Relaxed structures: ZrTe5

In ZrTe5, one Te atom in 30 (next to 4 Te and 2 Zr) was replaced by P, Cl or Br. All runs used one cell of 36 atoms, in which the atoms and the lattice relaxed.

ZrTe5 (Cmcm), relaxed in vdW-DF3-opt2 (Quantum ESPRESSO):
{"group": "Cmcm", "cell": {"a": 4.013, "b": 14.614, "c": 13.652}, "sites": [["Te", "4c", 0, 0.1639, 0.25], ["Te", "8f", 0, 0.2909, 0.566], ["Te", "8f", 0, 0.4315, 0.147], ["Zr", "4c", 0, 0.1821, 0.75]]}

ZrTe5 (Cmcm), relaxed in r2SCAN+D3(BJ)-ATM (our DFT code):
{"group": "Cmcm", "cell": {"a": 4.026, "b": 14.849, "c": 13.667}, "sites": [["Te", "4c", 0, 0.1689, 0.25], ["Te", "8f", 0, 0.2879, 0.5657], ["Te", "8f", 0, 0.4323, 0.1492], ["Zr", "4c", 0, 0.1809, 0.75]]}

ZrTe5 (Cmcm), relaxed in HSE06+D3(BJ) (our DFT code):
{"group": "Cmcm", "cell": {"a": 3.928, "b": 14.075, "c": 13.414}, "sites": [["Te", "4c", 0, 0.1601, 0.25], ["Te", "8f", 0, 0.2922, 0.5639], ["Te", "8f", 0, 0.4353, 0.1478], ["Zr", "4c", 0, 0.1834, 0.75]]}

P substituting for Te (next to 4 Te and 2 Zr) in ZrTe5 (Cmcm), 1 in 30, relaxed in r2SCAN+D3(BJ) (our DFT code):
{"group": "Amm2", "cell": {"a": 13.546, "b": 11.973, "c": 14.839}, "sites": [["P", "2b", 0.5, 0, 0.1381], ["Te", "2a", 0, 0, 0.5053], ["Te", "4c", 0.1015, 0, 0.7684], ["Te", "4c", 0.1857, 0, 0.0454], ["Te", "4c", 0.3169, 0, 0.6234], ["Te", "4c", 0.3985, 0, 0.8915], ["Te", "4d", 0, 0.1674, 0.0039], ["Te", "4e", 0.5, 0.1701, 0.6631], ["Te", "8f", 0.1014, 0.1661, 0.2682], ["Te", "8f", 0.1862, 0.1692, 0.5486], ["Te", "8f", 0.3231, 0.1582, 0.1249], ["Te", "8f", 0.3986, 0.1668, 0.4], ["Zr", "2a", 0, 0, 0.1532], ["Zr", "2b", 0.5, 0, 0.5137], ["Zr", "4d", 0, 0.1669, 0.6546], ["Zr", "4e", 0.5, 0.1594, 0.0111]]}

P substituting for Te (next to 4 Te and 2 Zr) in ZrTe5 (Cmcm), 1 in 30, relaxed in rVV10 (our DFT code):
{"group": "Amm2", "cell": {"a": 13.772, "b": 12.121, "c": 14.821}, "sites": [["P", "2b", 0.5, 0, 0.1429], ["Te", "2a", 0, 0, 0.5006], ["Te", "4c", 0.1023, 0, 0.7675], ["Te", "4c", 0.1858, 0, 0.043], ["Te", "4c", 0.3162, 0, 0.6252], ["Te", "4c", 0.3976, 0, 0.8926], ["Te", "4d", 0, 0.1669, 0.9992], ["Te", "4e", 0.5, 0.1697, 0.6675], ["Te", "8f", 0.1022, 0.166, 0.2675], ["Te", "8f", 0.1861, 0.1695, 0.546], ["Te", "8f", 0.3233, 0.1578, 0.1279], ["Te", "8f", 0.3978, 0.1671, 0.4006], ["Zr", "2a", 0, 0, 0.1519], ["Zr", "2b", 0.5, 0, 0.5147], ["Zr", "4d", 0, 0.1672, 0.6532], ["Zr", "4e", 0.5, 0.1593, 0.0128]]}

P substituting for Te (next to 4 Te and 2 Zr) in ZrTe5 (Cmcm), 1 in 30, relaxed in vdW-DF3-opt2 (Quantum ESPRESSO):
{"group": "Amm2", "cell": {"a": 13.573, "b": 11.918, "c": 14.678}, "sites": [["P", "2b", 0.5, 0, 0.1449], ["Te", "2a", 0, 0, 0.499], ["Te", "4c", 0.1035, 0, 0.7654], ["Te", "4c", 0.1855, 0, 0.0415], ["Te", "4c", 0.3159, 0, 0.6267], ["Te", "4c", 0.3964, 0, 0.8943], ["Te", "4d", 0, 0.1676, 0.9972], ["Te", "4e", 0.5, 0.1711, 0.6695], ["Te", "8f", 0.1034, 0.1658, 0.2652], ["Te", "8f", 0.1863, 0.1699, 0.5454], ["Te", "8f", 0.3238, 0.1573, 0.1286], ["Te", "8f", 0.3966, 0.1665, 0.4031], ["Zr", "2a", 0, 0, 0.1498], ["Zr", "2b", 0.5, 0, 0.5175], ["Zr", "4d", 0, 0.1671, 0.6517], ["Zr", "4e", 0.5, 0.1596, 0.0135]]}

P substituting for Te (next to 4 Te and 2 Zr) in ZrTe5 (Cmcm), 1 in 30, relaxed in r2SCAN+D3(BJ)-ATM (our DFT code):
{"group": "Amm2", "cell": {"a": 13.571, "b": 11.993, "c": 14.928}, "sites": [["P", "2b", 0.5, 0, 0.1371], ["Te", "2a", 0, 0, 0.5062], ["Te", "4c", 0.1013, 0, 0.7677], ["Te", "4c", 0.1856, 0, 0.046], ["Te", "4c", 0.3172, 0, 0.623], ["Te", "4c", 0.3987, 0, 0.8921], ["Te", "4d", 0, 0.1672, 0.0048], ["Te", "4e", 0.5, 0.1698, 0.6623], ["Te", "8f", 0.1012, 0.1661, 0.2676], ["Te", "8f", 0.1861, 0.1692, 0.5491], ["Te", "8f", 0.3231, 0.1583, 0.1243], ["Te", "8f", 0.3988, 0.1669, 0.4006], ["Zr", "2a", 0, 0, 0.1533], ["Zr", "2b", 0.5, 0, 0.5137], ["Zr", "4d", 0, 0.1669, 0.6545], ["Zr", "4e", 0.5, 0.1594, 0.0111]]}

P substituting for Te (next to 4 Te and 2 Zr) in ZrTe5 (Cmcm), 1 in 30, relaxed in HSE06+D3(BJ) (our DFT code):
{"group": "Amm2", "cell": {"a": 13.29, "b": 11.682, "c": 14.153}, "sites": [["P", "2b", 0.5, 0, 0.1471], ["Te", "2a", 0, 0, 0.4976], ["Te", "4c", 0.1033, 0, 0.7714], ["Te", "4c", 0.1876, 0, 0.0412], ["Te", "4c", 0.315, 0, 0.6268], ["Te", "4c", 0.3966, 0, 0.8899], ["Te", "4d", 0, 0.1683, 0.9958], ["Te", "4e", 0.5, 0.1701, 0.6704], ["Te", "8f", 0.1032, 0.1656, 0.2708], ["Te", "8f", 0.1875, 0.1697, 0.5449], ["Te", "8f", 0.3211, 0.158, 0.1289], ["Te", "8f", 0.3969, 0.1667, 0.3968], ["Zr", "2a", 0, 0, 0.1509], ["Zr", "2b", 0.5, 0, 0.5151], ["Zr", "4d", 0, 0.167, 0.6534], ["Zr", "4e", 0.5, 0.1603, 0.013]]}

Cl substituting for Te (next to 4 Te and 2 Zr) in ZrTe5 (Cmcm), 1 in 30, relaxed in r2SCAN+D3(BJ) (our DFT code):
{"group": "Amm2", "cell": {"a": 13.838, "b": 11.925, "c": 14.666}, "sites": [["Cl", "2b", 0.5, 0, 0.1453], ["Te", "2a", 0, 0, 0.4958], ["Te", "4c", 0.0994, 0, 0.7633], ["Te", "4c", 0.1784, 0, 0.0402], ["Te", "4c", 0.3196, 0, 0.6281], ["Te", "4c", 0.4007, 0, 0.906], ["Te", "4d", 0, 0.1654, 0.9969], ["Te", "4e", 0.5, 0.1676, 0.6712], ["Te", "8f", 0.0998, 0.1675, 0.2643], ["Te", "8f", 0.1848, 0.1664, 0.5431], ["Te", "8f", 0.3093, 0.1708, 0.1232], ["Te", "8f", 0.4006, 0.168, 0.404], ["Zr", "2a", 0, 0, 0.1503], ["Zr", "2b", 0.5, 0, 0.5185], ["Zr", "4d", 0, 0.1672, 0.6481], ["Zr", "4e", 0.5, 0.1672, 0.0219]]}

Cl substituting for Te (next to 4 Te and 2 Zr) in ZrTe5 (Cmcm), 1 in 30, relaxed in rVV10 (our DFT code):
{"group": "Amm2", "cell": {"a": 14.03, "b": 12.091, "c": 14.641}, "sites": [["Cl", "2b", 0.5, 0, 0.147], ["Te", "2a", 0, 0, 0.4931], ["Te", "4c", 0.1004, 0, 0.7638], ["Te", "4c", 0.1796, 0, 0.0389], ["Te", "4c", 0.3193, 0, 0.6299], ["Te", "4c", 0.3996, 0, 0.9053], ["Te", "4d", 0, 0.1655, 0.9942], ["Te", "4e", 0.5, 0.1679, 0.6738], ["Te", "8f", 0.1008, 0.1674, 0.265], ["Te", "8f", 0.1849, 0.1667, 0.541], ["Te", "8f", 0.31, 0.1707, 0.126], ["Te", "8f", 0.3996, 0.1679, 0.4029], ["Zr", "2a", 0, 0, 0.1502], ["Zr", "2b", 0.5, 0, 0.5182], ["Zr", "4d", 0, 0.1672, 0.6482], ["Zr", "4e", 0.5, 0.1672, 0.0217]]}

Cl substituting for Te (next to 4 Te and 2 Zr) in ZrTe5 (Cmcm), 1 in 30, relaxed in vdW-DF3-opt2 (Quantum ESPRESSO):
{"group": "Amm2", "cell": {"a": 13.822, "b": 11.891, "c": 14.499}, "sites": [["Cl", "2b", 0.5, 0, 0.1488], ["Te", "2a", 0, 0, 0.4916], ["Te", "4c", 0.1017, 0, 0.7624], ["Te", "4c", 0.1799, 0, 0.0385], ["Te", "4c", 0.3189, 0, 0.6301], ["Te", "4c", 0.3984, 0, 0.9069], ["Te", "4d", 0, 0.1653, 0.9929], ["Te", "4e", 0.5, 0.1671, 0.6753], ["Te", "8f", 0.1021, 0.1674, 0.2633], ["Te", "8f", 0.1841, 0.1662, 0.5401], ["Te", "8f", 0.3103, 0.1708, 0.1264], ["Te", "8f", 0.3984, 0.1681, 0.4049], ["Zr", "2a", 0, 0, 0.1493], ["Zr", "2b", 0.5, 0, 0.5192], ["Zr", "4d", 0, 0.1671, 0.6473], ["Zr", "4e", 0.5, 0.1669, 0.0229]]}

Cl substituting for Te (next to 4 Te and 2 Zr) in ZrTe5 (Cmcm), 1 in 30, relaxed in r2SCAN+D3(BJ)-ATM (our DFT code):
{"group": "Amm2", "cell": {"a": 13.862, "b": 11.94, "c": 14.752}, "sites": [["Cl", "2b", 0.5, 0, 0.1444], ["Te", "2a", 0, 0, 0.4966], ["Te", "4c", 0.0991, 0, 0.7627], ["Te", "4c", 0.1782, 0, 0.0404], ["Te", "4c", 0.3198, 0, 0.6279], ["Te", "4c", 0.4009, 0, 0.9065], ["Te", "4d", 0, 0.1655, 0.9976], ["Te", "4e", 0.5, 0.1678, 0.6705], ["Te", "8f", 0.0996, 0.1674, 0.2636], ["Te", "8f", 0.1848, 0.1663, 0.5436], ["Te", "8f", 0.3093, 0.1708, 0.1227], ["Te", "8f", 0.4008, 0.168, 0.4048], ["Zr", "2a", 0, 0, 0.15], ["Zr", "2b", 0.5, 0, 0.5189], ["Zr", "4d", 0, 0.1672, 0.648], ["Zr", "4e", 0.5, 0.1672, 0.022]]}

Cl substituting for Te (next to 4 Te and 2 Zr) in ZrTe5 (Cmcm), 1 in 30, relaxed in HSE06+D3(BJ) (our DFT code):
{"group": "Amm2", "cell": {"a": 13.558, "b": 11.657, "c": 13.988}, "sites": [["Cl", "2b", 0.5, 0, 0.1535], ["Te", "2a", 0, 0, 0.4895], ["Te", "4c", 0.1012, 0, 0.7671], ["Te", "4c", 0.1824, 0, 0.0374], ["Te", "4c", 0.3169, 0, 0.6303], ["Te", "4c", 0.3988, 0, 0.9029], ["Te", "4d", 0, 0.1665, 0.9901], ["Te", "4e", 0.5, 0.1671, 0.6782], ["Te", "8f", 0.1015, 0.1671, 0.2675], ["Te", "8f", 0.1858, 0.166, 0.5394], ["Te", "8f", 0.3093, 0.1701, 0.1271], ["Te", "8f", 0.399, 0.168, 0.4], ["Zr", "2a", 0, 0, 0.1482], ["Zr", "2b", 0.5, 0, 0.5193], ["Zr", "4d", 0, 0.1671, 0.6475], ["Zr", "4e", 0.5, 0.167, 0.0232]]}

Br substituting for Te (next to 4 Te and 2 Zr) in ZrTe5 (Cmcm), 1 in 30, relaxed in r2SCAN+D3(BJ) (our DFT code):
{"group": "Amm2", "cell": {"a": 13.843, "b": 11.952, "c": 14.655}, "sites": [["Br", "2b", 0.5, 0, 0.1593], ["Te", "2a", 0, 0, 0.4952], ["Te", "4c", 0.0994, 0, 0.7626], ["Te", "4c", 0.1786, 0, 0.0404], ["Te", "4c", 0.3191, 0, 0.627], ["Te", "4c", 0.4007, 0, 0.9081], ["Te", "4d", 0, 0.1648, 0.9966], ["Te", "4e", 0.5, 0.1659, 0.6709], ["Te", "8f", 0.0998, 0.1678, 0.2639], ["Te", "8f", 0.1844, 0.1661, 0.5419], ["Te", "8f", 0.309, 0.1725, 0.1227], ["Te", "8f", 0.4005, 0.1679, 0.4034], ["Zr", "2a", 0, 0, 0.1504], ["Zr", "2b", 0.5, 0, 0.5177], ["Zr", "4d", 0, 0.1671, 0.6475], ["Zr", "4e", 0.5, 0.1692, 0.0218]]}

Br substituting for Te (next to 4 Te and 2 Zr) in ZrTe5 (Cmcm), 1 in 30, relaxed in rVV10 (our DFT code):
{"group": "Amm2", "cell": {"a": 14.036, "b": 12.119, "c": 14.635}, "sites": [["Br", "2b", 0.5, 0, 0.1615], ["Te", "2a", 0, 0, 0.4926], ["Te", "4c", 0.1004, 0, 0.7631], ["Te", "4c", 0.1797, 0, 0.0392], ["Te", "4c", 0.3187, 0, 0.6287], ["Te", "4c", 0.3996, 0, 0.9074], ["Te", "4d", 0, 0.165, 0.994], ["Te", "4e", 0.5, 0.1661, 0.6735], ["Te", "8f", 0.1008, 0.1677, 0.2646], ["Te", "8f", 0.1845, 0.1665, 0.5398], ["Te", "8f", 0.3098, 0.1725, 0.1254], ["Te", "8f", 0.3995, 0.1676, 0.4023], ["Zr", "2a", 0, 0, 0.1503], ["Zr", "2b", 0.5, 0, 0.5174], ["Zr", "4d", 0, 0.1671, 0.6476], ["Zr", "4e", 0.5, 0.1693, 0.0214]]}

Br substituting for Te (next to 4 Te and 2 Zr) in ZrTe5 (Cmcm), 1 in 30, relaxed in vdW-DF3-opt2 (Quantum ESPRESSO):
{"group": "Amm2", "cell": {"a": 13.826, "b": 11.919, "c": 14.495}, "sites": [["Br", "2b", 0.5, 0, 0.1625], ["Te", "2a", 0, 0, 0.4912], ["Te", "4c", 0.1017, 0, 0.7618], ["Te", "4c", 0.1801, 0, 0.0387], ["Te", "4c", 0.3184, 0, 0.629], ["Te", "4c", 0.3983, 0, 0.9088], ["Te", "4d", 0, 0.165, 0.9927], ["Te", "4e", 0.5, 0.1657, 0.675], ["Te", "8f", 0.1021, 0.1676, 0.2628], ["Te", "8f", 0.1837, 0.1659, 0.5391], ["Te", "8f", 0.3101, 0.1722, 0.1257], ["Te", "8f", 0.3983, 0.1678, 0.4043], ["Zr", "2a", 0, 0, 0.1492], ["Zr", "2b", 0.5, 0, 0.5186], ["Zr", "4d", 0, 0.167, 0.6469], ["Zr", "4e", 0.5, 0.1689, 0.0226]]}

Br substituting for Te (next to 4 Te and 2 Zr) in ZrTe5 (Cmcm), 1 in 30, relaxed in r2SCAN+D3(BJ)-ATM (our DFT code):
{"group": "Amm2", "cell": {"a": 13.868, "b": 11.968, "c": 14.738}, "sites": [["Br", "2b", 0.5, 0, 0.1584], ["Te", "2a", 0, 0, 0.4959], ["Te", "4c", 0.0991, 0, 0.762], ["Te", "4c", 0.1784, 0, 0.0407], ["Te", "4c", 0.3192, 0, 0.6267], ["Te", "4c", 0.4009, 0, 0.9087], ["Te", "4d", 0, 0.165, 0.9973], ["Te", "4e", 0.5, 0.1661, 0.6703], ["Te", "8f", 0.0995, 0.1677, 0.2632], ["Te", "8f", 0.1844, 0.1661, 0.5424], ["Te", "8f", 0.309, 0.1725, 0.1222], ["Te", "8f", 0.4008, 0.1678, 0.4042], ["Zr", "2a", 0, 0, 0.1501], ["Zr", "2b", 0.5, 0, 0.5181], ["Zr", "4d", 0, 0.1671, 0.6474], ["Zr", "4e", 0.5, 0.1692, 0.0219]]}

Br substituting for Te (next to 4 Te and 2 Zr) in ZrTe5 (Cmcm), 1 in 30, relaxed in HSE06+D3(BJ) (our DFT code):
{"group": "Amm2", "cell": {"a": 13.563, "b": 11.684, "c": 13.985}, "sites": [["Br", "2b", 0.5, 0, 0.1668], ["Te", "2a", 0, 0, 0.489], ["Te", "4c", 0.1012, 0, 0.7664], ["Te", "4c", 0.1825, 0, 0.0375], ["Te", "4c", 0.3165, 0, 0.6295], ["Te", "4c", 0.3988, 0, 0.9045], ["Te", "4d", 0, 0.1661, 0.9899], ["Te", "4e", 0.5, 0.1658, 0.678], ["Te", "8f", 0.1015, 0.1673, 0.267], ["Te", "8f", 0.1856, 0.1659, 0.5384], ["Te", "8f", 0.3089, 0.1715, 0.1264], ["Te", "8f", 0.3988, 0.1678, 0.3997], ["Zr", "2a", 0, 0, 0.1481], ["Zr", "2b", 0.5, 0, 0.5188], ["Zr", "4d", 0, 0.167, 0.6469], ["Zr", "4e", 0.5, 0.1687, 0.0229]]}
